Monoclinic Ba2Mg4Si3GeO14 from first principles

This crystal was built from BaZn2Si2O7 (Cmc21) by replacing 25% of the Si by Ge in an ordered pattern, then replacing Zn by Mg.

VASP relaxed the cell in r2SCAN, with PBE PAW potentials (O, Mg, Si, Ge_d, Ba_sv_GW), a 520 eV cutoff, Gaussian smearing of 0.02 eV. That geometry also served for the hybrid HSE06 (VASP). A copy was also relaxed with PBEsol (Quantum ESPRESSO).

Computing times, on virtual CPUs of a shared Intel Xeon server
Method | k-points | One run
r2SCAN (VASP) | 3×3×3 | not given
PBEsol (Quantum ESPRESSO) | 3×3×3 | 2.1 min on 8 CPUs
HSE06 (VASP) | 2×2×2 | not given
HSE06+BSE (VASP) | 3×3×3 | not given
One run is the wall time to compute the 24-atom cell from scratch, at fixed geometry with those k-points, plus any analysis of its bands, orbitals and charges, which differs between methods. The time of a method with +BSE in its name includes its semilocal bands and screening, but not the run whose gap it borrows.

Monoclinic, Pm (No. 6), with a = 7.600 Å, b = 6.692 Å, c = 7.638 Å, β = 118.0°
O 1b (0.400, 1/2, 0.389), 1a (0.619, 0, 0.620), 2c (0.050, 0.280, 0.310), 2c (0.944, 0.203, 0.678), 2c (0.327, 0.297, 0.060), 2c (0.670, 0.203, 0.940), 1b (0.274, 1/2, 0.672), 1a (0.723, 0, 0.342), 1b (0.665, 1/2, 0.266), 1a (0.336, 0, 0.725)
Ge 1b (0.174, 1/2, 0.412)
Si 1a (0.821, 0, 0.585), 1b (0.423, 1/2, 0.181), 1a (0.580, 0, 0.818)
Mg 2c (0.766, 0.245, 0.222), 2c (0.228, 0.248, 0.779)
Ba 1a (0.274, 0, 0.268), 1b (0.742, 1/2, 0.744)

Method | Band gap (eV) | Formation energy (eV/atom) | Volume per atom (Å³) | Harmonic-mean electron mass (m_e)
r2SCAN | 4.69 | −3.023 | 14.29 | 0.449
HSE06 | 5.81 | n/a | n/a | n/a
PBEsol | 3.99 | −2.811 | 14.35 | 0.437

In r2SCAN the gap is indirect; the valence edge is mainly O p. Excitons were added by the Bethe-Salpeter equation (HSE06+BSE, in VASP), on r2SCAN bands moved rigidly to the gap of HSE06. In tests, such excitons' binding energies lay 10 to 90% above those of published calculations. The ions are held still. In a polar crystal their screening weakens the real binding, at times severalfold if it is well under 1 eV. The equation's k-mesh and limited bands can put its refractive index 5% off, or 10% near the absorption edge. HSE06's gap is often 1 to 3 eV too narrow in a wide-gap crystal, and about 1 eV in a thin film, which puts the excitons too low by as much, and an index up to 15% too high. In HSE06+BSE, the lowest direct exciton's binding energy is 1.38 eV, the lowest bright exciton's energy is 4.88 eV and the mean refractive index at 589 nm is 1.70. The binding energy counts from the smallest direct gap, and that exciton is dark or weak.

At 0 K, the machine-learned potential MACE-MPA-0 finds no imaginary vibration in a supercell of 48 atoms.